Crystal record: Pb4Hg2S5Se (P3m1)

Pb4Hg2S5Se was modelled from Cd4Hg2S5Se (P3m1; itself made from CdS by substitution) by replacing Cd by Pb.

Method
r2SCAN: meta-GGA DFT (VASP), gave the structure
HSEsol: hybrid DFT (VASP), at the r2SCAN geometry

Computing times, on virtual CPUs of a shared Intel Xeon server
Method | k-points | One run
r2SCAN (VASP) | 6×6×1 | not given
r2SCAN (GPAW) | 6×6×1 | 8.1 min on 8 CPUs
HSEsol (VASP) | 4×4×1 | not given
One run is the wall time to compute the 12-atom cell from scratch, at fixed geometry with those k-points, plus any analysis of its bands, orbitals and charges, which differs between methods.

A machine-learned potential finds that this structure, once disturbed, distorts and gains at least 58 meV per atom. Spin-orbit coupling is left out of the properties listed below, though the crystal holds Hg and Pb. The formation energy's elemental references include the S8 molecule.

Structure
{"space_group": "P3m1 (No. 156)", "abc_angstrom": [4.28, 4.28, 24.553], "angles": [90, 90, 120], "sites": [["S", "1b", 0.3333, 0.6667, 0.2779], ["S", "1a", 0, 0, 0.1006], ["S", "1b", 0.3333, 0.6667, 0.634], ["S", "1a", 0, 0, 0.4562], ["S", "1a", 0, 0, 0.8146], ["Se", "1b", 0.3333, 0.6667, 0.9563], ["Pb", "1b", 0.3333, 0.6667, 0.1522], ["Pb", "1b", 0.3333, 0.6667, 0.5089], ["Pb", "1a", 0, 0, 0.3306], ["Pb", "1a", 0, 0, 0.6873], ["Hg", "1a", 0, 0, 0.9921], ["Hg", "1b", 0.3333, 0.6667, 0.8433]]}

Properties
Property | Method and value
Band gap (eV) | r2SCAN gives 0.58, HSEsol gives 0.95
Formation energy (eV/atom) | r2SCAN gives −0.371
Volume per atom (Å³) | r2SCAN gives 32.45
Harmonic-mean electron mass (m_e) | r2SCAN gives 0.127

In GPAW, r2SCAN gives a band gap of 0.67 eV. LDA in the program Quantum ESPRESSO disagrees on the band gap, giving 0.16 eV. PBEsol in the program VASP disagrees on the band gap, giving 0.29 eV. mBJ in the program VASP has no result, as it failed a test of convergence.

Stability
At 0 K, the machine-learned potential PET-OMat-S finds a vibration that is very soft or unstable.